Monoclinic PtI2Br from first principles

PtI2Br was built from PtI3 (C2/c) by replacing 33.3% of the I by Br in an ordered pattern.

The geometry is from r2SCAN (VASP, 450 eV cutoff) under symmetry constraints. Single-point runs followed with the hybrid HSE06 (Quantum ESPRESSO). Values from PBEsol (GPAW) follow a separate relaxation.

Computing times, on virtual CPUs of a shared Intel Xeon server
Method | k-points | One run
r2SCAN (VASP) | 4×4×2 | not given
PBEsol (GPAW) | 4×4×2 | 2.6 min on 6 CPUs
r2SCANh (VASP) | 2×2×1 | not given
HSE06 (Quantum ESPRESSO) | 2×2×1 | not given
One run is the wall time to compute the 16-atom cell from scratch, at fixed geometry with those k-points, plus any analysis of its bands, orbitals and charges, which differs between methods.

Spin-orbit coupling is left out of the properties listed below, though the crystal holds I and Pt.

Property | Method and value
Band gap (eV) | r2SCAN gives 0.35, HSE06 gives 0.93, PBEsol gives 0.12
Volume per atom (Å³) | r2SCAN gives 33.33, PBEsol gives 30.81
Harmonic-mean electron mass (m_e) | r2SCAN gives 0.425

In r2SCAN the gap is direct; the valence edge is mainly I p; the conduction edge is mainly Pt d and Br p.

At 0 K, the machine-learned potential PET-OMat-S+D3(BJ) finds no imaginary vibration in a supercell of 64 atoms. Its r2SCAN energy of mixing from PtI3 and PtBr3 in the C2/c structure is +26 meV/atom.

The crystal is monoclinic (C2/c). Its primitive cell in extended XYZ format, in Å:
16
Lattice="3.4727 -5.9568 0.0103 3.4727 5.9568 0.0103 -2.6139 0 12.8818" pbc="T T T"
I 2.568 -3.18 7.967
I 1.763 3.18 4.935
I 0.456 -3.18 11.376
I 3.875 3.18 1.526
I 4.056 -0.653 1.818
I 0.275 0.653 11.085
I 1.582 -0.653 4.644
I 2.749 0.653 8.259
Br 0.907 1.319 1.63
Br 3.424 -1.319 11.273
Br 4.731 1.319 4.832
Br -0.4 -1.319 8.071
Pt 1.736 2.978 0.005
Pt 0.429 -2.978 6.446
Pt 2.819 1.269 3.231
Pt 1.512 -1.269 9.672